Magnetic moments of SrFe3Ge4O12 (C2)

The starting structure is that of CaMg3Si4O12 (C2), with Mg replaced by Fe, Ca replaced by Sr, and Si replaced by Ge.

VASP relaxed the atoms and the lattice in PBE+U, with PBE PAW potentials (O, Fe_pv, Ge_d, Sr_sv), a 520 eV cutoff, Gaussian smearing of 0.05 eV, U = 5.3 eV on Fe d and 3×3×4 k-points along the computed cell's own vectors. r2SCAN was run once at that geometry, with no U, from the same starting spins. The spins are collinear and spin–orbit coupling is left out, so no moment has an orbital part. An atom's moment is the part within a sphere round it, so the atoms' moments needn't add up to the cell's. In a test, such moments on V to Ni lay typically 0.2 to 0.4 μB from measured ordered moments. In a test, a search of spin orders like the one below ended with antiparallel spins for three in four known antiferromagnets, and with parallel ones for seven in eight ferromagnets.

Computing times, on virtual CPUs of a shared Intel Xeon server
Method | k-points | Work | Runs | Total CPU time
PBE+U (VASP) | 3×3×4 | 1 cell of 20 atoms, relaxed | 8 | 8.4 h
r2SCAN (VASP) | 3×3×4 | 1 cell of 20 atoms, fixed geometry | 1 | 4.4 h
A total includes any relaxation, mostly from another method's geometry, and further runs for band edges, spin states, other properties or references, whose cells and meshes can differ.

The PBE+U formation energy is against the pure elements, each relaxed by the same method but with no U on Fe. It includes the fitted corrections of Wang et al. (2021) that the Materials Project uses: −0.687 eV for each O and −2.256 eV for each Fe. In a test on known compounds, such values lay typically 0.05 eV per atom from measured enthalpies, and over 0.18 in one case of ten. It doesn't show whether the crystal is stable against other compounds.

The crystal is monoclinic, C2 (No. 5), with a = 10.334 Å, b = 9.391 Å, c = 5.522 Å, β = 105.6°. These and the sites are of the conventional cell, and the computed one has 20 atoms.

Element | Site | Position | Spin moment in PBE+U (μB) | Spin moment in r2SCAN (μB)
O | 4c | 0.1152, 0.0886, 0.3919 | 0.00 | 0.00
O | 4c | 0.3917, 0.4127, 0.1093 | 0.02 | 0.04
O | 4c | 0.1160, 0.7433, 0.3704 | 0.00 | 0.00
O | 4c | 0.3600, 0.7430, 0.0781 | 0.02 | 0.04
O | 4c | 0.3590, 0.0312, 0.2318 | 0.01 | 0.01
O | 4c | 0.1506, 0.4551, 0.2828 | 0.00 | 0.00
Fe | 2b | 0, 0.9090, 1/2 | −3.76 | −3.65
Fe | 2a | 0, 0.0968, 0 | 3.75 | 3.68
Fe | 2a | 0, 0.7404, 0 | 3.75 | 3.62
Ge | 4c | 0.2915, 0.0939, 0.4853 | 0.00 | 0.00
Ge | 4c | 0.2145, 0.4057, 0.0229 | 0.01 | 0.01
Sr | 2b | 0, 0.3071, 1/2 | 0.00 | 0.00

Property | Method and value
Net spin moment of the 20-atom cell | PBE+U gives 4.00 μB, r2SCAN gives 4.04 μB
Formation energy | PBE+U gives −2.103 eV/atom
Volume | PBE+U gives 12.90 Å³ per atom

In PBE+U the state given has antiparallel spins that don't cancel, and a gap at the computed k-points. Its spins started with sizes of 5 μB on Fe. The crystal was first relaxed from a start with parallel spins, and two other patterns of signs were then tried at that geometry. The lower lay 47 meV per atom of Fe below the first state, so it was relaxed in its turn and is the one given. The first had parallel spins, with a net moment of 12.00 μB for this cell. An order that wasn't tried may lie lower. The relaxation kept the symmetry of the atoms and their starting spins. Any distortions of under 0.02 Å were then averaged out.